Crystal record: Hf3ZrRh2 (P4/mmm)

This crystal was modelled from Hf3TaRh2 (P4/mmm) by replacing Ta by Zr.

Method
Structure relaxed by PBEsol in a DFT program. Relaxed separately: the hybrid HSE06.

Computing times, on virtual CPUs of a shared AMD EPYC server
Method | k-points | One run
PBEsol | 11×11×4 | 42 s on 1 CPU
r2SCAN | 11×11×4 | 65 s on 1 CPU
HSE06 | 9×9×3 | 82 s on 4 CPUs
PBEsol+DMFT (w2dynamics) | 12×12×4 | not given
One run is the wall time to compute the 6-atom cell from scratch, at fixed geometry with those k-points, plus any analysis of its bands, orbitals and charges, which differs between methods. DMFT's k-points and times are for primitive cells, which can have fewer atoms, and one run covers its bands and all the iterations of its loop.

The plasma energy is the unscreened one, from the bands' slopes on the Fermi surface, which was sampled on a fine grid of its own, and not on the k-mesh. It is not the plasmon's energy, which is shifted by transitions between bands. Among metals that have been measured, Drude fits to optical data mostly come within 10% of such values for simple and noble metals. They are up to about 40% lower for transition metals and their compounds, and lower still for strongly correlated ones. The mean over directions is a root mean square, and can be far from the value in any one direction: here the values in the basal plane and along c differ by a factor of up to 1.5. Spin-orbit coupling can matter with Hf: in tests on metals with 5d elements, it lowered the plasma energy by 5% typically and 17% at most. The resistivity is only the part that phonons cause in a perfect, ordered crystal, by the Boltzmann equation with harmonic phonons and no thermal expansion. In tests, half of 74 compounds measured 1.1 to 2 times r2SCAN's value, or 1.2 to 2.1 times PBEsol's, in part from their defects. A quarter measured more, carbides often several times as much, and a few about a third less than was computed. Spin-orbit coupling is left out, and can matter with Hf: in tests with Ta, W, Re, Ir and Pt, leaving it out put the resistivity 4 to 36% low. The mean over directions is the inverse of the mean conductivity, and is near a polycrystal's value. HSE06 tends to make a metal's bands too wide and its moments too large, so a GGA is often nearer to measurement.

Structure
data_Hf3ZrRh2
_symmetry_space_group_name_H-M 'P4/mmm'
_symmetry_Int_Tables_number 123
_cell_length_a 3.265
_cell_length_b 3.265
_cell_length_c 10.375
_cell_angle_alpha 90
_cell_angle_beta 90
_cell_angle_gamma 90
loop_
_atom_site_label
_atom_site_fract_x
_atom_site_fract_y
_atom_site_fract_z
Rh1 0.5 0.5 0.1489
Hf1 0 0 0
Hf2 0 0 0.3044
Zr1 0.5 0.5 0.5

Properties
Method | Formation energy (eV/atom) | Volume per atom (Å³) | Resistivity from phonons at 300 K (mean over directions), in μΩ cm | Drude plasma energy (mean over directions), in eV
PBEsol | −0.582 | 18.44 | 35.4 | 4.22
HSE06 | −0.677 | 19.01 | n/a | n/a

It has no band gap in PBEsol, and the states at the Fermi level are mainly Hf d and Rh d. It has none in HSE06 either. Dynamical mean-field theory (PBEsol+DMFT in w2dynamics; U = 4.5 eV and J = 0.67 eV on Rh d) describes the paramagnet at 600 K. Such results depend on U and J. The paramagnet is a Fermi liquid. It has a mass enhancement of 1.0 and no large unscreened d moment.

Stability
At 0 K, PBEsol finds no imaginary vibration in a supercell of 192 atoms.